Crystal record: Ag2CuIn (Pmm2)

Ag2CuIn was built from Ag2CuSn (Pmm2; itself made from Ag3Sn by substitution) by replacing Sn by In.

Method
PBE: plane-wave DFT (VASP), gave the structure
SevenNet-l3i5: machine-learned potential, relaxed for itself

Computing times, on virtual CPUs of a shared server
Method | k-points | One run
PBE (VASP) | 8×6×7 | 3.7 min on 2 CPUs
SevenNet-l3i5 | n/a | 1 s on 1 CPU
One run is the wall time to compute the 8-atom cell from scratch, at fixed geometry with those k-points, plus any analysis of its bands, orbitals and charges, which differs between methods.

The density of states is a broadened average over interpolated bands, and can be 20% or more from the value at the Fermi level itself.

Structure
{"space_group": "Pmm2 (No. 25)", "abc_angstrom": [4.675, 5.944, 5.052], "angles": [90, 90, 90], "sites": [["Cu", "2h", 0.5, 0.249, 0.167], ["Ag", "1c", 0.5, 0, 0.6741], ["Ag", "1b", 0, 0.5, 0.3214], ["Ag", "2g", 0, 0.2509, 0.8396], ["In", "1a", 0, 0, 0.3231], ["In", "1d", 0.5, 0.5, 0.6683]]}

Properties
Method | Formation energy (eV/atom) | Volume per atom (Å³) | Bulk modulus (GPa) | Density of states at E_F (states/eV per atom)
PBE | 0.021 | 17.55 | n/a | 0.34
SevenNet-l3i5 | 0.007 | 17.52 | 94 | n/a

It has no band gap in PBE.

Stability
At 0 K, SevenNet-l3i5 finds a vibration that is very soft or unstable. In PBE it is unstable against its elements.